Relaxed structures: WTiMo2Te8

One point defect at a time was put into WTiMo2Te8: Ti-on-Mo antisite (site 1 of 2); Te vacancy (site 2 of 8). The perfect cell has 24 atoms. Its lattice was held, and the atoms relaxed.

WTiMo2Te8 (P1), relaxed in r2SCAN+rVV10:
24
Lattice="0 7.1492 0 1.2883 -3.5746 -6.0976 -14.3683 -1.7873 0.1612" pbc="T T T"
Te -7.638 -3.574 -5.853
Te -7.638 0.001 -5.853
Te -0.615 -1.787 -5.435
Te -0.615 1.788 -5.435
Mo -2.573 -0.001 -4.79
Mo -2.573 3.574 -4.79
Mo -9.856 -3.574 -4.233
Mo -9.856 0.001 -4.233
Te -11.796 -1.787 -3.567
Te -11.796 1.788 -3.567
Te -4.74 -0.001 -3.121
Te -4.74 3.574 -3.121
Te -8.35 -1.787 -2.839
Te -8.35 1.788 -2.839
Te -1.264 0 -2.389
Te -1.264 3.574 -2.389
W -3.217 1.787 -1.728
W -3.217 5.362 -1.728
Ti -10.524 -1.787 -1.074
Ti -10.524 1.788 -1.074
Te -12.52 0.001 -0.513
Te -12.52 3.575 -0.513
Te -5.388 1.785 -0.075
Te -5.388 5.36 -0.075

WTiMo2Te8 (started in P1), relaxed in rVV10 (doubtful: it relaxed to a cell whose proportions differ from the given one's by over 8%):
{"group": "Cm", "cell": {"a": 28.74, "b": 3.634, "c": 6.335, "beta": 102.71}, "sites": [["Mo", "2a", 0.1251, 0, 0.4583], ["Mo", "2a", 0.375, 0, 0.0387], ["Te", "2a", 0.0604, 0.5, 0.2279], ["Te", "2a", 0.0606, 0, 0.7275], ["Te", "2a", 0.1894, 0, 0.8563], ["Te", "2a", 0.1896, 0.5, 0.3566], ["Te", "2a", 0.3092, 0, 0.6418], ["Te", "2a", 0.311, 0.5, 0.1412], ["Te", "2a", 0.4391, 0.5, 0.269], ["Te", "2a", 0.4409, 0, 0.7734], ["Ti", "2a", 0.3751, 0.5, 0.5491], ["W", "2a", 0.125, 0.5, 0.9602]]}

A neutral Ti-on-Mo antisite (site 1 of 2) in WTiMo2Te8 (P1), 24-atom cell, relaxed in r2SCAN+rVV10:
24
Lattice="0 7.1492 0 1.2883 -3.5746 -6.0976 -14.3683 -1.7873 0.1612" pbc="T T T"
Te -7.669 -3.575 -5.856
Te -7.67 0.001 -5.862
Te -0.576 -1.794 -5.415
Te -0.575 1.794 -5.415
Ti -2.56 3.575 -4.859
Mo -2.562 0.001 -4.847
Mo -9.865 -3.585 -4.186
Mo -9.862 0.01 -4.186
Te -11.813 -1.786 -3.583
Te -11.825 1.786 -3.575
Te -4.737 -0.001 -3.159
Te -4.69 3.574 -3.069
Te -8.323 -1.788 -2.845
Te -8.315 1.789 -2.836
Te -1.253 -0.001 -2.424
Te -1.333 3.575 -2.363
W -3.234 1.696 -1.657
W -3.234 5.452 -1.655
Ti -10.508 -1.785 -1.144
Ti -10.508 1.786 -1.148
Te -12.491 -0.001 -0.504
Te -12.488 3.576 -0.505
Te -5.435 1.78 -0.072
Te -5.436 5.369 -0.072

A neutral Ti-on-Mo antisite (site 1 of 2) in WTiMo2Te8 (P1), 24-atom cell, relaxed in rVV10 (doubtful: it relaxed to a cell whose proportions differ from the given one's by over 8%):
24
Lattice="0 7.2675 0 1.308 -3.6337 -6.1983 -14.3708 -1.8169 0.2097" pbc="T T T"
Te -7.626 -3.633 -5.923
Te -7.628 0.001 -5.93
Te -0.532 -1.822 -5.494
Te -0.527 1.825 -5.492
Mo -2.547 0.005 -4.912
Ti -2.544 3.633 -4.931
Mo -9.854 -3.641 -4.228
Mo -9.851 0.008 -4.227
Te -11.829 -1.815 -3.599
Te -11.838 1.816 -3.593
Te -4.757 -0.003 -3.197
Te -4.704 3.632 -3.113
Te -8.293 -1.818 -2.854
Te -8.287 1.819 -2.848
Te -1.215 -0.004 -2.451
Te -1.297 3.631 -2.396
W -3.226 1.724 -1.676
W -3.227 5.536 -1.67
Ti -10.507 -1.813 -1.123
Ti -10.508 1.815 -1.126
Te -12.518 0 -0.482
Te -12.514 3.635 -0.482
Te -5.46 1.811 -0.059
Te -5.465 5.459 -0.059

A neutral Te vacancy (site 2 of 8) in WTiMo2Te8 (P1), 24-atom cell, relaxed in r2SCAN+rVV10:
23
Lattice="0 7.1492 0 1.2883 -3.5746 -6.0976 -14.3683 -1.7873 0.1612" pbc="T T T"
Te -8.2 0.003 -5.982
Te -7.537 -3.572 -5.799
Te -0.608 -1.794 -5.434
Te -0.605 1.788 -5.436
Mo -2.552 -0.002 -4.784
Mo -2.566 3.571 -4.789
Mo -9.834 -3.572 -4.157
Mo -9.904 0.003 -3.937
Te -11.854 -1.818 -3.559
Te -11.854 1.823 -3.559
Te -4.73 -0.001 -3.131
Te -4.727 3.57 -3.117
Te -8.222 -1.796 -2.821
Te -8.222 1.801 -2.821
Te -1.255 -0.008 -2.378
Te -1.263 3.577 -2.383
W -3.211 1.781 -1.726
W -3.221 5.363 -1.725
Ti -10.401 -1.495 -1.286
Ti -10.401 1.501 -1.286
Te -12.499 0.004 -0.477
Te -5.38 1.793 -0.066
Te -5.385 5.351 -0.063

A neutral Te vacancy (site 2 of 8) in WTiMo2Te8 (P1), 24-atom cell, relaxed in rVV10 (doubtful: it relaxed to a cell whose proportions differ from the given one's by over 8%):
23
Lattice="0 7.2675 0 1.308 -3.6337 -6.1983 -14.3708 -1.8169 0.2097" pbc="T T T"
Te -7.494 -3.631 -5.863
Te -0.557 -1.823 -5.51
Te -0.55 1.818 -5.513
Mo -2.545 3.629 -4.855
Mo -2.53 -0.001 -4.848
Mo -9.823 -3.631 -4.19
Mo -9.902 0.003 -3.95
Te -11.879 -1.849 -3.584
Te -11.878 1.854 -3.583
Te -4.744 -0.001 -3.17
Te -4.738 3.629 -3.154
Te -8.182 -1.827 -2.834
Te -8.182 1.832 -2.834
Te -1.21 -0.008 -2.404
Te -1.219 3.636 -2.409
W -3.2 1.809 -1.741
W -3.209 5.453 -1.739
Ti -10.401 -1.501 -1.288
Ti -10.401 1.507 -1.288
Te -12.529 0.004 -0.446
Te -5.402 1.824 -0.052
Te -5.408 5.438 -0.049
Te -9.547 3.637 0.127
